Relaxed structures: GeO2

In GeO2, every Ge atom was replaced by Nb, Sn, Hf or W. Each began in the structure of GeO2, and the atoms and the lattice relaxed within its symmetry.

WO2 (P42/mnm), held on the lattice of GeO2, relaxed in PBE (VASP):
{"group": "P4_2/mnm", "cell": {"a": 4.486, "c": 2.908}, "sites": [["O", "4f", 0.206, 0.794, 0.5], ["W", "2a", 0, 0, 0]]}
